Relaxed structures: GaB5N4P2

In GaB5N4P2 at 4.5 GPa, every Ga atom was replaced by Al or In. Each began in the structure of GaB5N4P2, and the atoms and the lattice relaxed at 4.5 GPa within its symmetry.

AlB5N4P2 (Amm2), at 4.5 GPa, relaxed in PBE+D3(BJ) (VASP):
{"group": "Amm2", "cell": {"a": 5.936, "b": 2.795, "c": 14.986}, "sites": [["Al", "2a", 0, 0, 0.6648], ["B", "2a", 0, 0, 0.337], ["B", "2a", 0, 0, 0.9879], ["B", "2b", 0.5, 0, 0.3534], ["B", "2b", 0.5, 0, 0.6701], ["B", "2b", 0.5, 0, 0.985], ["N", "2a", 0, 0, 0.24], ["N", "2a", 0, 0, 0.5366], ["N", "2a", 0, 0, 0.8882], ["N", "2b", 0.5, 0, 0.4472], ["P", "2b", 0.5, 0, 0.1041], ["P", "2b", 0.5, 0, 0.7858]]}

InB5N4P2 (Amm2), at 4.5 GPa, relaxed in PBE+D3(BJ) (VASP):
{"group": "Amm2", "cell": {"a": 6.018, "b": 2.818, "c": 15.502}, "sites": [["B", "2a", 0, 0, 0.3422], ["B", "2a", 0, 0, 0.9825], ["B", "2b", 0.5, 0, 0.3543], ["B", "2b", 0.5, 0, 0.6716], ["B", "2b", 0.5, 0, 0.9858], ["In", "2a", 0, 0, 0.6591], ["N", "2a", 0, 0, 0.2521], ["N", "2a", 0, 0, 0.525], ["N", "2a", 0, 0, 0.889], ["N", "2b", 0.5, 0, 0.4469], ["P", "2b", 0.5, 0, 0.1047], ["P", "2b", 0.5, 0, 0.7868]]}
